Monoclinic YRhBi2 from first principles

The starting structure is a calculated one from the Alexandria database (agm005725933).

Structure relaxed by PBEsol in our DFT code. Also run on that structure: the hybrid HSE06 (our DFT code) and the hybrid HSE12s (our DFT code). Relaxed separately: the machine-learned potential PET-OMat-S.

Computing times, on virtual CPUs of a shared AMD EPYC server
Method | k-points | One run
PBEsol (our DFT code) | 8×8×4 | 66 s on 1 CPU
r2SCAN (VASP) | 8×8×4 | not given
HSE06 (our DFT code) | 8×8×4 | 90 s on 8 CPUs
HSE12s (our DFT code) | 8×8×4 | 89 s on 8 CPUs
PET-OMat-S | n/a | under 1 s on 1 CPU
One run is the wall time to compute the 8-atom cell from scratch, at fixed geometry with those k-points, plus any analysis of its bands, orbitals and charges, which differs between methods.

The relaxed crystal lies within 0.1 Å of the higher symmetry I4/mmm. In a test of crystals so near a higher symmetry, about one in twenty had stopped over 1 meV per atom short of its minimum. HSE06 tends to make a metal's bands too wide and its moments too large, so a GGA is often nearer to measurement. HSE12s tends to make a metal's bands too wide and its moments too large, so a GGA is often nearer to measurement. HSE12s is a refit of the screened hybrid HSE06, with more exact exchange of half the range. The density of states is a broadened average over interpolated bands, and can be 20% or more from the value at the Fermi level itself.

The crystal is monoclinic, C2/m (No. 12), with a = 6.380 Å, b = 6.380 Å, c = 9.950 Å, β = 108.6°. Its sites are Y 4i (0.140, 0, 0.278); Rh 4h (0, 0.249, 1/2); Bi 4e (1/4, 1/4, 0), 4i (0.665, 0, 0.331).

At 0 K, PBEsol finds no imaginary vibration at the zone centre.

Property | Method and value
Formation energy (eV/atom) | PBEsol gives −0.576, PET-OMat-S gives −0.510
Volume per atom (Å³) | PBEsol gives 23.99, PET-OMat-S gives 25.34
Bulk modulus (GPa) | PBEsol gives 73, PET-OMat-S gives 56
Density of states at E_F (states/eV per atom) | PBEsol gives 0.72, HSE06 gives 0.50, HSE12s gives 0.55
Shear modulus (GPa) | PBEsol gives 21, PET-OMat-S gives 10
Debye temperature from elasticity (K) | PBEsol gives 164, PET-OMat-S gives 112
Highest phonon at Γ (cm⁻¹) | PBEsol gives 152, PET-OMat-S gives 147

It has no band gap in PBEsol, and the states at the Fermi level are mainly Rh d and Bi p. It has none in HSE06 or HSE12s either.